Relaxed structures: Ta3AlC2

Biaxial strain was applied to Ta3AlC2 in the (0001) plane. Positive strain is tensile. Indices refer to the conventional cell of the ordered crystal (P63/mmc). The atoms and the rest of the lattice relaxed, so that the only stress is the imposed one.

Ta3AlC2 (P63/mmc), -0.75% biaxial strain in the (0001) plane, relaxed in PBE (VASP):
{"group": "P6_3/mmc", "cell": {"a": 3.078, "c": 19.375}, "sites": [["Al", "2b", 0, 0, 0.25], ["C", "4f", "1/3", "2/3", 0.0683], ["Ta", "2a", 0, 0, 0], ["Ta", "4f", "1/3", "2/3", 0.6341]]}

Ta3AlC2 (P63/mmc), -1.5% biaxial strain in the (0001) plane, relaxed in PBE (VASP):
{"group": "P6_3/mmc", "cell": {"a": 3.055, "c": 19.468}, "sites": [["Al", "2b", 0, 0, 0.25], ["C", "4f", "1/3", "2/3", 0.0683], ["Ta", "2a", 0, 0, 0], ["Ta", "4f", "1/3", "2/3", 0.6342]]}

Ta3AlC2 (P63/mmc), -2.25% biaxial strain in the (0001) plane, relaxed in PBE (VASP):
{"group": "P6_3/mmc", "cell": {"a": 3.031, "c": 19.56}, "sites": [["Al", "2b", 0, 0, 0.25], ["C", "4f", "1/3", "2/3", 0.0682], ["Ta", "2a", 0, 0, 0], ["Ta", "4f", "1/3", "2/3", 0.6342]]}

Ta3AlC2 (P63/mmc), -2.25% biaxial strain in the (0001) plane, other dimensions held, relaxed in PBE (VASP):
{"group": "P6_3/mmc", "cell": {"a": 3.031, "c": 19.282}, "sites": [["Al", "2b", 0, 0, 0.25], ["C", "4f", "1/3", "2/3", 0.0686], ["Ta", "2a", 0, 0, 0], ["Ta", "4f", "1/3", "2/3", 0.635]]}
